Relaxed structures: NaNO3

In NaNO3, every Na atom was replaced by Li or Ag. Each began in the structure of NaNO3, and the atoms and the lattice relaxed within its symmetry.

NaNO3 (R-3c), relaxed in PBE+D3 (CP2K):
{"group": "R-3c", "cell": {"a": 5.152, "c": 16.695}, "sites": [["N", "6a", 0, 0, 0.25], ["Na", "6b", 0, 0, 0], ["O", "18e", 0, 0.2463, 0.75]]}

LiNO3 (R-3c), relaxed in PBE+D3 (CP2K):
{"group": "R-3c", "cell": {"a": 4.725, "c": 15.171}, "sites": [["Li", "6b", 0, 0, 0], ["N", "6a", 0, 0, 0.25], ["O", "18e", 0, 0.2685, 0.25]]}

AgNO3 (R-3c), relaxed in PBE+D3 (CP2K):
{"group": "R-3c", "cell": {"a": 5.228, "c": 16.945}, "sites": [["Ag", "6b", 0, 0, 0], ["N", "6a", 0, 0, 0.25], ["O", "18e", 0, 0.2439, 0.25]]}

AgNO3 (R-3c), held on the lattice of NaNO3, relaxed in PBEsol (VASP):
{"group": "R-3c", "cell": {"a": 5.113, "c": 16.441}, "sites": [["Ag", "6b", 0, 0, 0], ["N", "6a", 0, 0, 0.25], ["O", "18e", 0, 0.2479, 0.75]]}

AgNO3 (R-3c), held on the lattice of NaNO3, relaxed in PBE+D3 (CP2K):
{"group": "R-3c", "cell": {"a": 5.153, "c": 16.694}, "sites": [["Ag", "6b", 0, 0, 0], ["N", "6a", 0, 0, 0.25], ["O", "18e", 0, 0.2472, 0.25]]}
